Relaxed structures: Ca2S

One point defect at a time was put into Ca2S: S vacancy; Ca vacancy (3-fold site). The perfect cell has 24 atoms. Its lattice was held, and the atoms relaxed.

Ca2S (R-3m), relaxed in r2SCAN (VASP):
{"group": "R-3m", "cell": {"a": 3.989, "c": 39.319}, "sites": [["Ca", "3a", 0, 0, 0], ["Ca", "3b", 0, 0, 0.5], ["Ca", "6c", 0, 0, 0.2489], ["S", "6c", 0, 0, 0.3757]]}

Ca2S (R-3m), relaxed in PBEsol (GPAW):
{"group": "R-3m", "cell": {"a": 3.937, "c": 38.746}, "sites": [["Ca", "3a", 0, 0, 0], ["Ca", "3b", 0, 0, 0.5], ["Ca", "6c", 0, 0, 0.2489], ["S", "6c", 0, 0, 0.376]]}

A neutral S vacancy in Ca2S (R-3m), 24-atom cell, relaxed in r2SCAN (VASP):
{"group": "R3m", "cell": {"a": 7.979, "c": 39.319}, "sites": [["Ca", "3a", 0, 0, 0.2511], ["Ca", "3a", 0, 0, 0.5], ["Ca", "3a", 0, 0, 0.7491], ["Ca", "3a", 0, 0, 0.9988], ["Ca", "9b", 0.0002, 0.5001, 0.7488], ["Ca", "9b", 0.1667, 0.3334, 0.8334], ["Ca", "9b", 0.1668, 0.3335, 0.3334], ["Ca", "9b", 0.1679, 0.3357, 0.5843], ["S", "3a", 0, 0, 0.1248], ["S", "9b", 0.167, 0.334, 0.209], ["S", "9b", 0.167, 0.334, 0.4579]]}

A neutral S vacancy in Ca2S (R-3m), 24-atom cell, relaxed in PBEsol (GPAW):
{"group": "R3m", "cell": {"a": 7.874, "c": 38.746}, "sites": [["Ca", "3a", 0, 0, 0.2512], ["Ca", "3a", 0, 0, 0.5], ["Ca", "3a", 0, 0, 0.749], ["Ca", "3a", 0, 0, 0.9989], ["Ca", "9b", 0.0002, 0.5001, 0.7487], ["Ca", "9b", 0.1668, 0.3336, 0.8334], ["Ca", "9b", 0.1668, 0.3336, 0.3332], ["Ca", "9b", 0.1681, 0.3363, 0.5844], ["S", "3a", 0, 0, 0.1247], ["S", "9b", 0.167, 0.3341, 0.2093], ["S", "9b", 0.1671, 0.3342, 0.4577]]}

A neutral Ca vacancy (3-fold site) in Ca2S (R-3m), 24-atom cell, relaxed in r2SCAN (VASP):
{"group": "R3m", "cell": {"a": 7.979, "c": 39.319}, "sites": [["Ca", "3a", 0, 0, 0.4985], ["Ca", "3a", 0, 0, 0.75], ["Ca", "3a", 0, 0, 0.9997], ["Ca", "9b", 0.0006, 0.5003, 0.7501], ["Ca", "9b", 0.0043, 0.5022, 0.5003], ["Ca", "9b", 0.0064, 0.5032, 0.9983], ["Ca", "9b", 0.1695, 0.3391, 0.585], ["S", "3a", 0, 0, 0.3756], ["S", "3a", 0, 0, 0.6239], ["S", "9b", 0.002, 0.501, 0.3758], ["S", "9b", 0.0067, 0.5033, 0.6248]]}

A neutral Ca vacancy (3-fold site) in Ca2S (R-3m), 24-atom cell, relaxed in PBEsol (GPAW):
{"group": "R3m", "cell": {"a": 7.874, "c": 38.746}, "sites": [["Ca", "3a", 0, 0, 0.4984], ["Ca", "3a", 0, 0, 0.7504], ["Ca", "3a", 0, 0, 0.9994], ["Ca", "9b", 0.0011, 0.5006, 0.7506], ["Ca", "9b", 0.0043, 0.5022, 0.5007], ["Ca", "9b", 0.0061, 0.5031, 0.9984], ["Ca", "9b", 0.1695, 0.339, 0.5846], ["S", "3a", 0, 0, 0.3759], ["S", "3a", 0, 0, 0.6237], ["S", "9b", 0.002, 0.501, 0.3759], ["S", "9b", 0.0049, 0.5025, 0.6242]]}
